Relaxed structures: Sc3InN

In Sc3InN, one In atom in 7 was replaced by Zn, Ge or Pb. All runs used one cell of 35 atoms, in which the atoms and the lattice relaxed.

Zn substituting for In in Sc3InN (Pm-3m), 1 in 7, relaxed in r2SCAN:
{"group": "R-3", "cell": {"a": 16.629, "c": 7.698}, "sites": [["In", "18f", 0.0477, 0.8095, 0.6659], ["N", "3b", 0, 0, 0.5], ["N", "18f", 0.0475, 0.8098, 0.1664], ["Sc", "9e", 0, 0.5, 0], ["Sc", "18f", 0.0234, 0.9056, 0.3303], ["Sc", "18f", 0.0236, 0.405, 0.3344], ["Sc", "18f", 0.0704, 0.2116, 0.0004], ["Zn", "3a", 0, 0, 0]]}

Zn substituting for In in Sc3InN (Pm-3m), 1 in 7, relaxed in PBEsol:
{"group": "R-3", "cell": {"a": 16.487, "c": 7.633}, "sites": [["In", "18f", 0.0477, 0.8094, 0.6658], ["N", "3b", 0, 0, 0.5], ["N", "18f", 0.0475, 0.8098, 0.1664], ["Sc", "9e", 0, 0.5, 0], ["Sc", "18f", 0.0234, 0.9056, 0.3304], ["Sc", "18f", 0.0236, 0.405, 0.3344], ["Sc", "18f", 0.0705, 0.2117, 0.0004], ["Zn", "3a", 0, 0, 0]]}

Ge substituting for In in Sc3InN (Pm-3m), 1 in 7, relaxed in r2SCAN:
{"group": "R-3", "cell": {"a": 16.608, "c": 7.689}, "sites": [["Ge", "3a", 0, 0, 0], ["In", "18f", 0.0477, 0.8094, 0.6657], ["N", "3b", 0, 0, 0.5], ["N", "18f", 0.0475, 0.81, 0.1663], ["Sc", "9e", 0, 0.5, 0], ["Sc", "18f", 0.0234, 0.9056, 0.3307], ["Sc", "18f", 0.0236, 0.4049, 0.3344], ["Sc", "18f", 0.0705, 0.2118, 0.0005]]}

Ge substituting for In in Sc3InN (Pm-3m), 1 in 7, relaxed in PBEsol:
{"group": "R-3", "cell": {"a": 16.464, "c": 7.623}, "sites": [["Ge", "3a", 0, 0, 0], ["In", "18f", 0.0478, 0.8094, 0.6657], ["N", "3b", 0, 0, 0.5], ["N", "18f", 0.0475, 0.8098, 0.1664], ["Sc", "9e", 0, 0.5, 0], ["Sc", "18f", 0.0234, 0.9056, 0.3304], ["Sc", "18f", 0.0235, 0.4049, 0.3345], ["Sc", "18f", 0.0704, 0.2117, 0.0005]]}

Pb substituting for In in Sc3InN (Pm-3m), 1 in 7, relaxed in r2SCAN:
{"group": "R-3", "cell": {"a": 16.675, "c": 7.719}, "sites": [["In", "18f", 0.0476, 0.8096, 0.667], ["N", "3b", 0, 0, 0.5], ["N", "18f", 0.0476, 0.8096, 0.1666], ["Pb", "3a", 0, 0, 0], ["Sc", "9e", 0, 0.5, 0], ["Sc", "18f", 0.0239, 0.4047, 0.333], ["Sc", "18f", 0.024, 0.9043, 0.3351], ["Sc", "18f", 0.0719, 0.2156, 0.9998]]}

Pb substituting for In in Sc3InN (Pm-3m), 1 in 7, relaxed in PBEsol:
{"group": "R-3", "cell": {"a": 16.529, "c": 7.652}, "sites": [["In", "18f", 0.0476, 0.8096, 0.667], ["N", "3b", 0, 0, 0.5], ["N", "18f", 0.0476, 0.8095, 0.1667], ["Pb", "3a", 0, 0, 0], ["Sc", "9e", 0, 0.5, 0], ["Sc", "18f", 0.0239, 0.4047, 0.333], ["Sc", "18f", 0.024, 0.9043, 0.3349], ["Sc", "18f", 0.0719, 0.2155, 0.9998]]}
